Relaxed structures: Re24Ti5

One point defect at a time was put into Re24Ti5: Ti vacancy (next to 12 Re and 4 Ti); Re-on-Ti antisite (next to 12 Re and 4 Ti); Ti vacancy (next to 15 Re and 1 Ti). The perfect cell has 29 atoms. Its lattice was held, and the atoms relaxed.

Re24Ti5 (I-43m), relaxed in PBEsol (VASP):
{"group": "I-43m", "cell": {"a": 9.554}, "sites": [["Re", "24g", 0.0413, 0.3593, 0.6407], ["Re", "24g", 0.0912, 0.0912, 0.7158], ["Ti", "2a", 0, 0, 0], ["Ti", "8c", 0.1837, 0.1837, 0.1837]]}

A neutral Ti vacancy (next to 12 Re and 4 Ti) in Re24Ti5 (I-43m), 29-atom cell, relaxed in PBEsol (VASP):
{"group": "I-43m", "cell": {"a": 9.554}, "sites": [["Re", "24g", 0.041, 0.3598, 0.6402], ["Re", "24g", 0.092, 0.092, 0.7159], ["Ti", "8c", 0.1771, 0.1771, 0.1771]]}

A neutral Re-on-Ti antisite (next to 12 Re and 4 Ti) in Re24Ti5 (I-43m), 29-atom cell, relaxed in PBEsol (VASP):
{"group": "I-43m", "cell": {"a": 9.554}, "sites": [["Re", "2a", 0, 0, 0], ["Re", "24g", 0.0422, 0.3587, 0.6413], ["Re", "24g", 0.0919, 0.0919, 0.7154], ["Ti", "8c", 0.1794, 0.1794, 0.1794]]}

A neutral Ti vacancy (next to 15 Re and 1 Ti) in Re24Ti5 (I-43m), 29-atom cell, relaxed in PBEsol (VASP):
{"group": "R3m", "cell": {"a": 13.511, "c": 8.274}, "sites": [["Re", "9b", 0.0641, 0.1281, 0.3125], ["Re", "9b", 0.0666, 0.5333, 0.2157], ["Re", "9b", 0.0788, 0.5394, 0.7366], ["Re", "9b", 0.2082, 0.1041, 0.5106], ["Re", "18c", 0.0125, 0.3063, 0.3043], ["Re", "18c", 0.1473, 0.4789, 0.4772], ["Ti", "3a", 0, 0, 0.9842], ["Ti", "9b", 0.2122, 0.4243, 0.7893]]}
